Relaxed structures: Zr2Ni8AgGa

Biaxial strain was applied to Zr2Ni8AgGa in the (0001) plane. Positive strain is tensile. Indices refer to the conventional cell of the ordered crystal (R3m). On the cubic axes of the simpler crystal in which Ga and Ag aren't told apart, (0001) is of the type {111}. The atoms and the rest of the lattice relaxed, so that the only stress is the imposed one.

Zr2Ni8AgGa (R3m), -1% biaxial strain in the (0001) plane, relaxed in PBE (VASP):
{"group": "R3m", "cell": {"a": 4.781, "c": 23.784}, "sites": [["Ag", "3a", 0, 0, 0.1253], ["Ga", "3a", 0, 0, 0.6238], ["Ni", "3a", 0, 0, 0.3122], ["Ni", "3a", 0, 0, 0.8124], ["Ni", "9b", 0.1668, 0.3335, 0.8971], ["Ni", "9b", 0.1681, 0.3362, 0.3949], ["Zr", "3a", 0, 0, 0.0011], ["Zr", "3a", 0, 0, 0.4992]]}

Zr2Ni8AgGa (R3m), -2% biaxial strain in the (0001) plane, relaxed in PBE (VASP):
{"group": "R3m", "cell": {"a": 4.732, "c": 23.99}, "sites": [["Ag", "3a", 0, 0, 0.1249], ["Ga", "3a", 0, 0, 0.6227], ["Ni", "3a", 0, 0, 0.3123], ["Ni", "3a", 0, 0, 0.8126], ["Ni", "9b", 0.1668, 0.3337, 0.8972], ["Ni", "9b", 0.168, 0.3359, 0.3951], ["Zr", "3a", 0, 0, 0.0012], ["Zr", "3a", 0, 0, 0.4992]]}

Zr2Ni8AgGa (R3m), -3% biaxial strain in the (0001) plane, relaxed in PBE (VASP):
{"group": "R3m", "cell": {"a": 4.684, "c": 24.215}, "sites": [["Ag", "3a", 0, 0, 0.8756], ["Ga", "3a", 0, 0, 0.3784], ["Ni", "3a", 0, 0, 0.1872], ["Ni", "3a", 0, 0, 0.6875], ["Ni", "9b", 0.0004, 0.5002, 0.436], ["Ni", "9b", 0.0024, 0.5012, 0.938], ["Zr", "3a", 0, 0, 0.5008], ["Zr", "3a", 0, 0, 0.9986]]}

Zr2Ni8AgGa (R3m), -3% biaxial strain in the (0001) plane, other dimensions held, relaxed in PBE (VASP):
{"group": "R3m", "cell": {"a": 4.684, "c": 23.59}, "sites": [["Ag", "3a", 0, 0, 0.875], ["Ga", "3a", 0, 0, 0.3767], ["Ni", "3a", 0, 0, 0.1875], ["Ni", "3a", 0, 0, 0.6878], ["Ni", "9b", 0.0003, 0.5002, 0.4362], ["Ni", "9b", 0.0027, 0.5013, 0.9383], ["Zr", "3a", 0, 0, 0.5007], ["Zr", "3a", 0, 0, 0.999]]}
